Relaxed structures: Si2N2O

The amount of Ru in Si2N2O was varied, by putting it in place of one Si atom in cells of 40, 20 and 10 atoms. In each cell the atoms and the lattice relaxed.

Ru substituting for Si in Si2N2O (Cmc21), 6.25% Ru, relaxed in HSE06:
40
Lattice="-0.0204 5.527 4.8856 -0.0028 -5.5055 4.8611 8.992 -0.0143 -0.0214" pbc="T T T"
N 1.955 -0.742 0.728
N 7.036 -0.695 0.751
Si 1.607 -0.886 2.411
Si 7.41 -0.829 2.43
Si 2.928 1.907 2.405
Si 6.1 1.943 2.416
O 4.518 1.689 2.631
O 0.008 -1.08 2.689
N 2.088 0.598 3.11
N 2.501 -2.134 3.182
N 6.5 -2.084 3.182
N 6.958 0.665 3.191
N 2.465 3.372 3.214
N 6.502 3.434 3.203
Si 7.427 -4.692 4.845
Si 2.911 -1.961 4.842
Si 6.086 -1.941 4.849
Si 1.598 -4.718 4.852
Ru 1.436 0.945 4.879
Si 7.209 0.862 4.879
Si 2.939 3.609 4.855
Si 6.049 3.625 4.86
O 4.5 -1.663 5.05
O 4.49 4.057 5.006
O 0.02 -4.39 5.078
O 8.711 1.423 5.189
N 2.541 -3.477 5.594
N 6.519 -3.433 5.613
N 1.992 -0.763 5.639
N 6.962 -0.668 5.627
N 6.257 2.084 5.631
N 2.712 2.096 5.669
Si 1.585 -0.86 7.297
Si 7.398 -0.815 7.293
Si 6.048 1.937 7.335
Si 2.943 1.891 7.359
O -0.012 -1.105 7.507
O 4.503 1.611 7.706
N 1.982 0.644 8.063
N 7.013 0.693 8.054

Ru substituting for Si in Si2N2O (Cmc21), 6.25% Ru, relaxed in PBEsol:
40
Lattice="-0.0215 5.5419 4.8917 0.0006 -5.518 4.8647 9.0249 -0.0179 -0.0192" pbc="T T T"
N 1.949 -0.752 0.729
N 7.074 -0.702 0.745
Si 1.612 -0.894 2.422
Si 7.442 -0.833 2.431
Si 2.939 1.908 2.416
Si 6.118 1.947 2.416
O 0.008 -1.093 2.717
O 4.534 1.675 2.655
N 2.098 0.593 3.124
N 2.523 -2.146 3.178
N 6.513 -2.087 3.177
N 6.992 0.669 3.187
N 2.482 3.386 3.211
N 6.515 3.447 3.2
Si 7.462 -4.702 4.847
Si 2.928 -1.968 4.844
Si 1.604 -4.732 4.859
Si 6.107 -1.944 4.851
Si 7.236 0.867 4.879
Ru 1.43 0.952 4.895
Si 2.95 3.619 4.859
Si 6.066 3.638 4.864
O 4.505 4.092 5.026
O 0.025 -4.379 5.099
O 4.519 -1.648 5.07
O 8.739 1.455 5.201
N 2.563 -3.491 5.598
N 6.536 -3.445 5.61
N 1.992 -0.766 5.63
N 7.001 -0.671 5.624
N 6.267 2.087 5.63
N 2.736 2.092 5.667
Si 1.591 -0.861 7.296
Si 7.433 -0.819 7.297
Si 6.068 1.938 7.342
Si 2.959 1.885 7.364
O -0.009 -1.126 7.524
O 4.522 1.59 7.732
N 1.984 0.645 8.07
N 7.054 0.699 8.055

Ru substituting for Si in Si2N2O (Cmc21), 6.25% Ru, relaxed in r2SCAN:
40
Lattice="-0.0235 5.5246 4.8841 -0.0027 -5.5022 4.8587 8.9905 -0.0169 -0.0242" pbc="T T T"
N 1.938 -0.756 0.721
N 7.044 -0.696 0.746
Si 1.603 -0.895 2.408
Si 7.409 -0.827 2.428
Si 2.931 1.9 2.401
Si 6.099 1.944 2.412
O 4.519 1.673 2.64
O 0.006 -1.088 2.707
N 2.085 0.591 3.096
N 2.509 -2.138 3.172
N 6.486 -2.076 3.175
N 6.968 0.673 3.186
N 2.47 3.367 3.206
N 6.486 3.441 3.197
Si 1.597 -4.722 4.846
Si 7.429 -4.686 4.84
Si 2.912 -1.966 4.835
Si 6.083 -1.935 4.845
Si 2.938 3.603 4.849
Ru 1.427 0.944 4.875
Si 7.206 0.869 4.875
Si 6.041 3.629 4.856
O 4.484 4.077 5.01
O 0.024 -4.372 5.086
O 4.498 -1.647 5.055
O 8.698 1.456 5.2
N 2.557 -3.488 5.583
N 6.511 -3.431 5.605
N 1.974 -0.782 5.63
N 6.969 -0.666 5.618
N 6.237 2.083 5.623
N 2.734 2.086 5.661
Si 1.578 -0.867 7.29
Si 7.396 -0.812 7.288
Si 6.042 1.937 7.331
Si 2.945 1.88 7.353
O -0.017 -1.12 7.517
O 4.501 1.592 7.717
N 7.022 0.701 8.045
N 1.971 0.641 8.053

Ru substituting for Si in Si2N2O (Cmc21), 6.25% Ru, relaxed in r2SCAN+rVV10:
40
Lattice="-0.0245 5.5025 4.8717 -0.0027 -5.48 4.8461 8.9743 -0.0177 -0.0251" pbc="T T T"
N 1.917 -0.76 0.712
N 7.046 -0.695 0.738
Si 1.593 -0.902 2.399
Si 7.4 -0.829 2.42
Si 2.931 1.883 2.393
Si 6.083 1.931 2.404
O 4.512 1.628 2.648
O 0.004 -1.119 2.714
N 2.059 0.591 3.083
N 2.525 -2.129 3.156
N 6.453 -2.062 3.16
N 6.98 0.676 3.172
N 2.483 3.355 3.191
N 6.453 3.433 3.182
Si 1.59 -4.699 4.832
Si 7.422 -4.66 4.826
Si 2.91 -1.952 4.82
Si 6.066 -1.918 4.831
Si 2.937 3.592 4.836
Si 6.022 3.622 4.843
Si 7.2 0.876 4.862
Ru 1.414 0.953 4.862
O 4.473 4.093 5.012
O 0.026 -4.326 5.089
O 4.488 -1.609 5.06
O 8.68 1.488 5.202
N 2.57 -3.48 5.561
N 6.485 -3.418 5.584
N 1.947 -0.783 5.605
N 6.976 -0.662 5.597
N 2.75 2.069 5.639
N 6.206 2.073 5.603
Si 1.569 -0.872 7.267
Si 7.387 -0.814 7.268
Si 2.946 1.862 7.331
Si 6.024 1.924 7.311
O -0.018 -1.148 7.516
O 4.494 1.552 7.712
N 1.95 0.639 8.024
N 7.027 0.704 8.017

Ru substituting for Si in Si2N2O (Cmc21), 12.5% Ru, relaxed in HSE06:
20
Lattice="0.0209 -5.5291 -0.0299 -4.5416 2.7551 -4.8505 4.5838 -2.808 -4.9192" pbc="T T T"
O 0.097 -4.356 -9.715
Si 1.666 -6.463 -7.343
Si -1.512 -0.881 -7.25
O 0.069 -1.095 -6.918
N 2.221 -4.995 -6.662
N -2.434 -2.164 -6.559
N 2.55 -2.22 -6.592
N -2.048 0.602 -6.53
Ru 1.521 -4.606 -4.906
Si -2.926 -1.982 -4.907
Si 3.042 -1.956 -4.948
Si -1.755 0.801 -4.857
O -0.224 -4.164 -4.606
N 2.108 -6.318 -4.169
N -2.71 -3.523 -4.134
N 2.784 -3.456 -4.098
N -1.985 -0.746 -4.133
Si 1.684 -6.401 -2.514
Si -1.542 -0.875 -2.47
O 0.058 -1.064 -2.285

Ru substituting for Si in Si2N2O (Cmc21), 12.5% Ru, relaxed in PBEsol:
20
Lattice="0.0255 -5.545 -0.0327 -4.5604 2.7644 -4.8521 4.6027 -2.8223 -4.9235" pbc="T T T"
O 0.104 -4.355 -9.718
Si 1.675 -6.488 -7.345
Si -1.515 -0.885 -7.255
O 0.069 -1.112 -6.907
N 2.236 -5.02 -6.656
N -2.443 -2.172 -6.569
N 2.57 -2.232 -6.61
N -2.05 0.606 -6.539
Si 3.059 -1.968 -4.963
Ru 1.517 -4.623 -4.899
Si -2.937 -1.988 -4.914
Si -1.765 0.805 -4.859
O -0.225 -4.153 -4.597
N 2.114 -6.345 -4.193
N -2.728 -3.536 -4.14
N 2.8 -3.472 -4.109
N -1.981 -0.754 -4.141
Si 1.695 -6.419 -2.529
Si -1.544 -0.884 -2.47
O 0.061 -1.082 -2.274

Ru substituting for Si in Si2N2O (Cmc21), 12.5% Ru, relaxed in r2SCAN:
20
Lattice="0.0241 -5.5289 -0.0302 -4.5404 2.7573 -4.8454 4.5901 -2.8108 -4.9214" pbc="T T T"
O 0.109 -4.34 -9.714
Si 1.672 -6.467 -7.343
Si -1.503 -0.88 -7.245
O 0.076 -1.099 -6.898
N 2.23 -4.998 -6.671
N -2.431 -2.161 -6.56
N 2.561 -2.222 -6.598
N -2.036 0.606 -6.528
Si 3.052 -1.96 -4.953
Ru 1.52 -4.606 -4.906
Si -2.923 -1.981 -4.907
Si -1.755 0.803 -4.853
O -0.23 -4.136 -4.585
N 2.106 -6.335 -4.174
N -2.724 -3.528 -4.136
N 2.81 -3.461 -4.101
N -1.971 -0.75 -4.136
Si 1.69 -6.403 -2.518
Si -1.536 -0.875 -2.47
O 0.062 -1.069 -2.272

Ru substituting for Si in Si2N2O (Cmc21), 12.5% Ru, relaxed in r2SCAN+rVV10:
20
Lattice="0.0245 -5.5068 -0.0308 -4.5331 2.7461 -4.8313 4.5841 -2.8005 -4.909" pbc="T T T"
O 0.112 -4.291 -9.675
Si 1.664 -6.451 -7.326
Si -1.494 -0.884 -7.227
O 0.076 -1.132 -6.866
N 2.207 -4.977 -6.657
N 2.575 -2.212 -6.587
N -2.444 -2.149 -6.549
N -2.01 0.607 -6.516
Ru 1.511 -4.576 -4.893
Si -2.923 -1.967 -4.895
Si 3.053 -1.945 -4.943
Si -1.745 0.806 -4.839
O -0.232 -4.089 -4.555
N 2.086 -6.312 -4.173
N -2.737 -3.518 -4.13
N 2.823 -3.45 -4.097
N -1.949 -0.751 -4.13
Si 1.684 -6.384 -2.515
Si -1.528 -0.88 -2.464
O 0.064 -1.098 -2.249

Ru substituting for Si in Si2N2O (Cmc21), 25% Ru, relaxed in HSE06:
10
Lattice="-0.0494 0.0523 4.9231 4.6529 -2.7952 -0.0753 4.6246 2.7485 -0.0164" pbc="T T T"
O 4.438 -1.332 0.092
N 1.905 -0.835 0.737
N 7.432 -0.728 0.729
Si 1.645 -0.897 2.43
Si 7.726 -0.893 2.419
O 4.675 1.813 2.787
N 2.249 0.55 3.149
N 7.085 0.532 3.198
Ru 6.123 -1.819 4.791
Si 7.505 0.854 4.845

Ru substituting for Si in Si2N2O (Cmc21), 25% Ru, relaxed in PBEsol:
10
Lattice="-0.058 0.0563 4.9269 4.6696 -2.8098 -0.0855 4.6305 2.7452 -0.0222" pbc="T T T"
O 4.448 -1.327 0.089
N 1.9 -0.841 0.721
N 7.45 -0.753 0.714
Si 1.649 -0.898 2.423
Si 7.744 -0.91 2.411
O 4.683 1.837 2.801
N 2.281 0.53 3.161
N 7.081 0.511 3.184
Ru 6.124 -1.83 4.77
Si 7.507 0.841 4.833

Ru substituting for Si in Si2N2O (Cmc21), 25% Ru, relaxed in r2SCAN:
10
Lattice="-0.0642 0.0477 4.9241 4.6538 -2.8022 -0.0867 4.618 2.7432 -0.0329" pbc="T T T"
O 4.425 -1.313 0.101
N 1.881 -0.86 0.726
N 7.445 -0.745 0.704
Si 1.638 -0.904 2.421
Si 7.721 -0.903 2.397
O 4.667 1.827 2.794
N 2.256 0.538 3.129
N 7.065 0.515 3.174
Ru 6.099 -1.838 4.76
Si 7.481 0.834 4.824

Ru substituting for Si in Si2N2O (Cmc21), 25% Ru, relaxed in r2SCAN+rVV10:
10
Lattice="-0.0683 0.0498 4.9097 4.6481 -2.796 -0.0915 4.6082 2.7304 -0.0355" pbc="T T T"
O 4.418 -1.287 0.101
N 1.862 -0.862 0.715
N 7.445 -0.752 0.691
Si 1.63 -0.908 2.409
Si 7.711 -0.91 2.383
O 4.657 1.814 2.8
N 2.25 0.53 3.119
N 7.051 0.504 3.157
Ru 6.082 -1.827 4.734
Si 7.467 0.834 4.803
